Crystal record: Ni3Ag2Cu7 (P-4m2)

Ni3Ag2Cu7 was built from Au3Ag2Cu7 (P-4m2; itself made from AuCu3 by substitution) by replacing Au by Ni.

We optimised the atoms and lattice with plane-wave PBEsol in Quantum ESPRESSO, keeping the symmetry. For comparison we relaxed it with the machine-learned potential PET-OMat-S.

Computing times, on virtual CPUs of a shared server
Method | k-points | One run
PBEsol (Quantum ESPRESSO) | 9×9×3 | 2.9 min on 8 CPUs
PET-OMat-S | n/a | under 1 s on 1 CPU
One run is the wall time to compute the 12-atom cell from scratch, at fixed geometry with those k-points, plus any analysis of its bands, orbitals and charges, which differs between methods.

The density of states is a broadened average over interpolated bands, and can be 20% or more from the value at the Fermi level itself. In a related crystal, the density of states within 0.4 eV of E_F still moved on a denser k-mesh. The properties listed below are for a state with no moment on Ni.

The crystal is tetragonal (P-4m2). Its primitive cell in POSCAR format:
Ni3Ag2Cu7
1.0
3.6282 0 0
0 3.6282 0
0 0 10.8676
Cu Ag Ni
7 2 3
Direct
0 0.5 0.8282
0.5 0.5 0
0.5 0 0.5
0 0.5 0.5
0.5 0.5 0.656
0.5 0 0.1718
0.5 0.5 0.344
0.5 0 0.8278
0 0.5 0.1722
0 0 0
0 0 0.6547
0 0 0.3453

At 0 K, PET-OMat-S finds no imaginary vibration in a supercell of 48 atoms. In PBEsol it is unstable against its elements.

Property | PBEsol | PET-OMat-S
Formation energy (eV/atom) | 0.102 | 0.091
Volume per atom (Å³) | 11.92 | 12.48
Bulk modulus (GPa) | n/a | 146
Density of states within 0.4 eV of E_F (states/eV per atom) | 0.58 | n/a

It has no band gap in PBEsol, and the states at the Fermi level are mainly Ni d and Cu d.